Relaxed structures: Mg8LaZn4

In Mg8LaZn4, one Zn atom in 16 (site 1 of 2) was replaced by Al or In. All runs used one cell of 52 atoms, in which the atoms and the lattice relaxed.

Mg8LaZn4 (I4/mmm), relaxed in PBEsol:
{"group": "I4/mmm", "cell": {"a": 9.712, "c": 5.51}, "sites": [["La", "2a", 0, 0, 0], ["Mg", "8i", 0, 0.3461, 0], ["Mg", "8j", 0, 0.2153, 0.5], ["Zn", "8f", 0.25, 0.25, 0.25]]}

Mg8LaZn4 (I4/mmm), relaxed in HSE06:
{"group": "I4/mmm", "cell": {"a": 9.837, "c": 5.591}, "sites": [["La", "2a", 0, 0, 0], ["Mg", "8i", 0, 0.3469, 0], ["Mg", "8j", 0, 0.215, 0.5], ["Zn", "8f", 0.25, 0.25, 0.25]]}

Mg8LaZn4 (I4/mmm), relaxed in HSE12s:
{"group": "I4/mmm", "cell": {"a": 9.866, "c": 5.61}, "sites": [["La", "2a", 0, 0, 0], ["Mg", "8i", 0, 0.3472, 0], ["Mg", "8j", 0, 0.2151, 0.5], ["Zn", "8f", 0.25, 0.25, 0.25]]}

Al substituting for Zn (site 1 of 2) in Mg8LaZn4 (I4/mmm), 1 in 16, relaxed in PBEsol:
{"group": "C2/m", "cell": {"a": 17.592, "b": 13.782, "c": 11.002, "beta": 128.58}, "sites": [["Al", "2a", 0, 0, 0], ["La", "4i", 0.2477, 0, 0.1238], ["La", "4i", 0.2496, 0, 0.6248], ["Mg", "8j", 0.0764, 0.1741, 0.4525], ["Mg", "8j", 0.0768, 0.3276, 0.2017], ["Mg", "8j", 0.0772, 0.1762, 0.9515], ["Mg", "8j", 0.0773, 0.3273, 0.7025], ["Mg", "8j", 0.1417, 0.3924, 0.5168], ["Mg", "8j", 0.1421, 0.1077, 0.7674], ["Mg", "8j", 0.1429, 0.393, 0.0176], ["Mg", "8j", 0.1439, 0.1092, 0.271], ["Zn", "2b", 0, 0.5, 0], ["Zn", "2c", 0, 0, 0.5], ["Zn", "2d", 0, 0.5, 0.5], ["Zn", "4e", 0.25, 0.25, 0], ["Zn", "4f", 0.25, 0.25, 0.5], ["Zn", "4i", 0.0001, 0.5, 0.7503], ["Zn", "4i", 0.0018, 0, 0.2539], ["Zn", "8j", 0.2495, 0.2492, 0.7493]]}

Al substituting for Zn (site 1 of 2) in Mg8LaZn4 (I4/mmm), 1 in 16, relaxed in r2SCAN:
{"group": "C2/m", "cell": {"a": 17.684, "b": 13.861, "c": 11.053, "beta": 128.57}, "sites": [["Al", "2a", 0, 0, 0], ["La", "4i", 0.2477, 0, 0.1238], ["La", "4i", 0.2496, 0, 0.6248], ["Mg", "8j", 0.076, 0.1744, 0.452], ["Mg", "8j", 0.0764, 0.3272, 0.2012], ["Mg", "8j", 0.0767, 0.1764, 0.9512], ["Mg", "8j", 0.0768, 0.3269, 0.702], ["Mg", "8j", 0.1414, 0.392, 0.5164], ["Mg", "8j", 0.1417, 0.1081, 0.7669], ["Mg", "8j", 0.1425, 0.3926, 0.0172], ["Mg", "8j", 0.1434, 0.1096, 0.2703], ["Zn", "2b", 0, 0.5, 0], ["Zn", "2c", 0, 0, 0.5], ["Zn", "2d", 0, 0.5, 0.5], ["Zn", "4e", 0.25, 0.25, 0], ["Zn", "4f", 0.25, 0.25, 0.5], ["Zn", "4i", 0, 0.5, 0.2498], ["Zn", "4i", 0.0015, 0, 0.2531], ["Zn", "8j", 0.2496, 0.2493, 0.7494]]}

Al substituting for Zn (site 1 of 2) in Mg8LaZn4 (I4/mmm), 1 in 16, relaxed in HSE06:
{"group": "C2/m", "cell": {"a": 17.822, "b": 13.958, "c": 11.152, "beta": 128.64}, "sites": [["Al", "2a", 0, 0, 0], ["La", "4i", 0.2477, 0, 0.1237], ["La", "4i", 0.2496, 0, 0.6248], ["Mg", "8j", 0.076, 0.1745, 0.452], ["Mg", "8j", 0.0763, 0.1761, 0.9509], ["Mg", "8j", 0.0764, 0.3271, 0.2013], ["Mg", "8j", 0.0767, 0.3269, 0.7019], ["Mg", "8j", 0.142, 0.3924, 0.517], ["Mg", "8j", 0.1422, 0.1077, 0.7674], ["Mg", "8j", 0.1429, 0.393, 0.0176], ["Mg", "8j", 0.1434, 0.1088, 0.2702], ["Zn", "2b", 0, 0.5, 0], ["Zn", "2c", 0, 0, 0.5], ["Zn", "2d", 0, 0.5, 0.5], ["Zn", "4e", 0.25, 0.25, 0], ["Zn", "4f", 0.25, 0.25, 0.5], ["Zn", "4i", 0, 0.5, 0.2498], ["Zn", "4i", 0.0013, 0, 0.2528], ["Zn", "8j", 0.2497, 0.2494, 0.7495]]}

Al substituting for Zn (site 1 of 2) in Mg8LaZn4 (I4/mmm), 1 in 16, relaxed in HSE12s:
{"group": "C2/m", "cell": {"a": 17.879, "b": 13.994, "c": 11.19, "beta": 128.66}, "sites": [["Al", "2a", 0, 0, 0], ["La", "4i", 0.2477, 0, 0.1237], ["La", "4i", 0.2496, 0, 0.6248], ["Mg", "8j", 0.0758, 0.1747, 0.4517], ["Mg", "8j", 0.076, 0.176, 0.9507], ["Mg", "8j", 0.0762, 0.3269, 0.2011], ["Mg", "8j", 0.0765, 0.3267, 0.7017], ["Mg", "8j", 0.142, 0.3924, 0.5171], ["Mg", "8j", 0.1422, 0.1077, 0.7674], ["Mg", "8j", 0.1428, 0.3929, 0.0176], ["Mg", "8j", 0.1433, 0.1087, 0.2698], ["Zn", "2b", 0, 0.5, 0], ["Zn", "2c", 0, 0, 0.5], ["Zn", "2d", 0, 0.5, 0.5], ["Zn", "4e", 0.25, 0.25, 0], ["Zn", "4f", 0.25, 0.25, 0.5], ["Zn", "4i", 0.0001, 0.5, 0.2498], ["Zn", "4i", 0.0012, 0, 0.2525], ["Zn", "8j", 0.2498, 0.2495, 0.7496]]}

In substituting for Zn (site 1 of 2) in Mg8LaZn4 (I4/mmm), 1 in 16, relaxed in PBEsol:
{"group": "C2/m", "cell": {"a": 17.626, "b": 13.81, "c": 11.042, "beta": 128.6}, "sites": [["In", "2a", 0, 0, 0], ["La", "4i", 0.2488, 0, 0.1249], ["La", "4i", 0.2493, 0, 0.6248], ["Mg", "8j", 0.0769, 0.1751, 0.4539], ["Mg", "8j", 0.077, 0.3279, 0.2016], ["Mg", "8j", 0.0774, 0.3274, 0.7027], ["Mg", "8j", 0.0783, 0.178, 0.9507], ["Mg", "8j", 0.1413, 0.3925, 0.5163], ["Mg", "8j", 0.1422, 0.1076, 0.7676], ["Mg", "8j", 0.1429, 0.3932, 0.0177], ["Mg", "8j", 0.1454, 0.1103, 0.2744], ["Zn", "2b", 0, 0.5, 0], ["Zn", "2c", 0, 0, 0.5], ["Zn", "2d", 0, 0.5, 0.5], ["Zn", "4e", 0.25, 0.25, 0], ["Zn", "4f", 0.25, 0.25, 0.5], ["Zn", "4i", 0.0003, 0.5, 0.7504], ["Zn", "4i", 0.0063, 0, 0.2673], ["Zn", "8j", 0.2494, 0.249, 0.7491]]}

In substituting for Zn (site 1 of 2) in Mg8LaZn4 (I4/mmm), 1 in 16, relaxed in r2SCAN:
{"group": "C2/m", "cell": {"a": 17.712, "b": 13.89, "c": 11.099, "beta": 128.55}, "sites": [["In", "2a", 0, 0, 0], ["La", "4i", 0.249, 0, 0.1249], ["La", "4i", 0.2494, 0, 0.6249], ["Mg", "8j", 0.0765, 0.1754, 0.4536], ["Mg", "8j", 0.0765, 0.3274, 0.2014], ["Mg", "8j", 0.0769, 0.3269, 0.7023], ["Mg", "8j", 0.0779, 0.1784, 0.9505], ["Mg", "8j", 0.141, 0.3921, 0.5161], ["Mg", "8j", 0.1418, 0.1081, 0.7672], ["Mg", "8j", 0.1424, 0.3928, 0.0173], ["Mg", "8j", 0.1449, 0.1107, 0.2739], ["Zn", "2b", 0, 0.5, 0], ["Zn", "2c", 0, 0, 0.5], ["Zn", "2d", 0, 0.5, 0.5], ["Zn", "4e", 0.25, 0.25, 0], ["Zn", "4f", 0.25, 0.25, 0.5], ["Zn", "4i", 0.0002, 0.5, 0.7503], ["Zn", "4i", 0.006, 0, 0.2671], ["Zn", "8j", 0.2495, 0.2492, 0.7493]]}

In substituting for Zn (site 1 of 2) in Mg8LaZn4 (I4/mmm), 1 in 16, relaxed in HSE06:
{"group": "C2/m", "cell": {"a": 17.862, "b": 13.987, "c": 11.185, "beta": 128.66}, "sites": [["In", "2a", 0, 0, 0], ["La", "4i", 0.2487, 0, 0.1246], ["La", "4i", 0.2494, 0, 0.6249], ["Mg", "8j", 0.0763, 0.1754, 0.4531], ["Mg", "8j", 0.0765, 0.3273, 0.201], ["Mg", "8j", 0.0768, 0.3269, 0.7019], ["Mg", "8j", 0.0774, 0.178, 0.9497], ["Mg", "8j", 0.1416, 0.3926, 0.5166], ["Mg", "8j", 0.1423, 0.1076, 0.7676], ["Mg", "8j", 0.1429, 0.3932, 0.0177], ["Mg", "8j", 0.1452, 0.11, 0.2739], ["Zn", "2b", 0, 0.5, 0], ["Zn", "2c", 0, 0, 0.5], ["Zn", "2d", 0, 0.5, 0.5], ["Zn", "4e", 0.25, 0.25, 0], ["Zn", "4f", 0.25, 0.25, 0.5], ["Zn", "4i", 0.0001, 0.5, 0.7503], ["Zn", "4i", 0.0056, 0, 0.2655], ["Zn", "8j", 0.2495, 0.2492, 0.7493]]}

In substituting for Zn (site 1 of 2) in Mg8LaZn4 (I4/mmm), 1 in 16, relaxed in HSE12s:
{"group": "C2/m", "cell": {"a": 17.92, "b": 14.024, "c": 11.222, "beta": 128.68}, "sites": [["In", "2a", 0, 0, 0], ["La", "4i", 0.2486, 0, 0.1244], ["La", "4i", 0.2494, 0, 0.6249], ["Mg", "8j", 0.0762, 0.1755, 0.4528], ["Mg", "8j", 0.0764, 0.3271, 0.2009], ["Mg", "8j", 0.0766, 0.3268, 0.7016], ["Mg", "8j", 0.0772, 0.178, 0.9494], ["Mg", "8j", 0.1417, 0.3926, 0.5167], ["Mg", "8j", 0.1424, 0.1076, 0.7675], ["Mg", "8j", 0.1428, 0.3932, 0.0176], ["Mg", "8j", 0.1451, 0.1099, 0.2737], ["Zn", "2b", 0, 0.5, 0], ["Zn", "2c", 0, 0, 0.5], ["Zn", "2d", 0, 0.5, 0.5], ["Zn", "4e", 0.25, 0.25, 0], ["Zn", "4f", 0.25, 0.25, 0.5], ["Zn", "4i", 0, 0.5, 0.7502], ["Zn", "4i", 0.0052, 0, 0.2646], ["Zn", "8j", 0.2496, 0.2493, 0.7495]]}
